Relaxed structures: Y2ScInN4

Hydrostatic pressure was applied to Y2ScInN4. The atoms and the lattice relaxed at each pressure.

Y2ScInN4 (I4/mmm), relaxed in PBEsol (Quantum ESPRESSO):
{"group": "I4/mmm", "cell": {"a": 4.714, "c": 9.485}, "sites": [["In", "2b", 0, 0, 0.5], ["N", "4c", 0, 0.5, 0], ["N", "4e", 0, 0, 0.2338], ["Sc", "2a", 0, 0, 0], ["Y", "4d", 0, 0.5, 0.25]]}

Y2ScInN4 (I4/mmm), relaxed in AM05 (SIESTA):
{"group": "I4/mmm", "cell": {"a": 4.732, "c": 9.514}, "sites": [["In", "2b", 0, 0, 0.5], ["N", "4c", 0, 0.5, 0], ["N", "4e", 0, 0, 0.2332], ["Sc", "2a", 0, 0, 0], ["Y", "4d", 0, 0.5, 0.25]]}

Y2ScInN4 (I4/mmm), at 3 GPa, relaxed in r2SCAN (VASP):
{"group": "I4/mmm", "cell": {"a": 4.727, "c": 9.489}, "sites": [["In", "2b", 0, 0, 0.5], ["N", "4c", 0, 0.5, 0], ["N", "4e", 0, 0, 0.2357], ["Sc", "2a", 0, 0, 0], ["Y", "4d", 0, 0.5, 0.25]]}

Y2ScInN4 (I4/mmm), at 3 GPa, relaxed in PBEsol (Quantum ESPRESSO):
{"group": "I4/mmm", "cell": {"a": 4.688, "c": 9.433}, "sites": [["In", "2b", 0, 0, 0.5], ["N", "4c", 0, 0.5, 0], ["N", "4e", 0, 0, 0.2339], ["Sc", "2a", 0, 0, 0], ["Y", "4d", 0, 0.5, 0.25]]}

Y2ScInN4 (I4/mmm), at 6 GPa, relaxed in r2SCAN (VASP):
{"group": "I4/mmm", "cell": {"a": 4.703, "c": 9.439}, "sites": [["In", "2b", 0, 0, 0.5], ["N", "4c", 0, 0.5, 0], ["N", "4e", 0, 0, 0.2359], ["Sc", "2a", 0, 0, 0], ["Y", "4d", 0, 0.5, 0.25]]}

Y2ScInN4 (I4/mmm), at 6 GPa, relaxed in PBEsol (Quantum ESPRESSO):
{"group": "I4/mmm", "cell": {"a": 4.665, "c": 9.383}, "sites": [["In", "2b", 0, 0, 0.5], ["N", "4c", 0, 0.5, 0], ["N", "4e", 0, 0, 0.2341], ["Sc", "2a", 0, 0, 0], ["Y", "4d", 0, 0.5, 0.25]]}

Y2ScInN4 (I4/mmm), at 9 GPa, relaxed in r2SCAN (VASP):
{"group": "I4/mmm", "cell": {"a": 4.68, "c": 9.393}, "sites": [["In", "2b", 0, 0, 0.5], ["N", "4c", 0, 0.5, 0], ["N", "4e", 0, 0, 0.236], ["Sc", "2a", 0, 0, 0], ["Y", "4d", 0, 0.5, 0.25]]}

Y2ScInN4 (I4/mmm), at 9 GPa, relaxed in PBEsol (Quantum ESPRESSO):
{"group": "I4/mmm", "cell": {"a": 4.642, "c": 9.337}, "sites": [["In", "2b", 0, 0, 0.5], ["N", "4c", 0, 0.5, 0], ["N", "4e", 0, 0, 0.2342], ["Sc", "2a", 0, 0, 0], ["Y", "4d", 0, 0.5, 0.25]]}

Y2ScInN4 (I4/mmm), at 9 GPa, relaxed in AM05 (SIESTA):
{"group": "I4/mmm", "cell": {"a": 4.656, "c": 9.364}, "sites": [["In", "2b", 0, 0, 0.5], ["N", "4c", 0, 0.5, 0], ["N", "4e", 0, 0, 0.2336], ["Sc", "2a", 0, 0, 0], ["Y", "4d", 0, 0.5, 0.25]]}
